Relaxed structures: SnGeSTe

In SnGeSTe, one Ge atom in 7 was replaced by In or Bi. All runs used one cell of 28 atoms, in which the atoms and the lattice relaxed.

In substituting for Ge in SnGeSTe (R3m), 1 in 7, relaxed in r2SCAN+rVV10 (VASP):
{"group": "R3", "cell": {"a": 10.98, "c": 21.103}, "sites": [["Ge", "9b", 0.0485, 0.8109, 0.6023], ["Ge", "9b", 0.1403, 0.4291, 0.9345], ["In", "3a", 0, 0, 0.927], ["S", "3a", 0, 0, 0.1777], ["S", "9b", 0.0514, 0.8193, 0.8466], ["S", "9b", 0.1444, 0.4277, 0.1784], ["Sn", "3a", 0, 0, 0.45], ["Sn", "9b", 0.0465, 0.8099, 0.1164], ["Sn", "9b", 0.1418, 0.4258, 0.4487], ["Te", "3a", 0, 0, 0.6729], ["Te", "9b", 0.0445, 0.8072, 0.3383], ["Te", "9b", 0.1361, 0.4219, 0.6746]]}

In substituting for Ge in SnGeSTe (R3m), 1 in 7, relaxed in rev-vdW-DF2 (VASP):
{"group": "R3", "cell": {"a": 11.068, "c": 20.922}, "sites": [["Ge", "9b", 0.0455, 0.2373, 0.7345], ["Ge", "9b", 0.1437, 0.7139, 0.0668], ["In", "3a", 0, 0, 0.0721], ["S", "3a", 0, 0, 0.8193], ["S", "9b", 0.0495, 0.2386, 0.4861], ["S", "9b", 0.149, 0.7196, 0.8187], ["Sn", "3a", 0, 0, 0.5511], ["Sn", "9b", 0.0495, 0.241, 0.2183], ["Sn", "9b", 0.1437, 0.7131, 0.5514], ["Te", "3a", 0, 0, 0.3268], ["Te", "9b", 0.0487, 0.2469, 0.9912], ["Te", "9b", 0.1408, 0.7115, 0.3276]]}

Bi substituting for Ge in SnGeSTe (R3m), 1 in 7, relaxed in r2SCAN+rVV10 (VASP):
{"group": "R3", "cell": {"a": 10.982, "c": 21.432}, "sites": [["Bi", "3a", 0, 0, 0.0705], ["Ge", "9b", 0.0435, 0.2345, 0.7322], ["Ge", "9b", 0.1431, 0.711, 0.065], ["S", "3a", 0, 0, 0.821], ["S", "9b", 0.0492, 0.2373, 0.4881], ["S", "9b", 0.1453, 0.7199, 0.8226], ["Sn", "3a", 0, 0, 0.5498], ["Sn", "9b", 0.0519, 0.2435, 0.2163], ["Sn", "9b", 0.1462, 0.7167, 0.5494], ["Te", "3a", 0, 0, 0.3282], ["Te", "9b", 0.0503, 0.2505, 0.9922], ["Te", "9b", 0.1408, 0.7108, 0.3288]]}

Bi substituting for Ge in SnGeSTe (R3m), 1 in 7, relaxed in rev-vdW-DF2 (VASP):
{"group": "R3", "cell": {"a": 11.093, "c": 21.077}, "sites": [["Bi", "3a", 0, 0, 0.0705], ["Ge", "9b", 0.045, 0.2345, 0.7347], ["Ge", "9b", 0.1424, 0.7091, 0.0677], ["S", "3a", 0, 0, 0.8192], ["S", "9b", 0.0485, 0.2369, 0.4859], ["S", "9b", 0.1422, 0.7204, 0.82], ["Sn", "3a", 0, 0, 0.5511], ["Sn", "9b", 0.0527, 0.2424, 0.2162], ["Sn", "9b", 0.1466, 0.7175, 0.5508], ["Te", "3a", 0, 0, 0.3272], ["Te", "9b", 0.0512, 0.2514, 0.9919], ["Te", "9b", 0.1414, 0.7117, 0.3278]]}
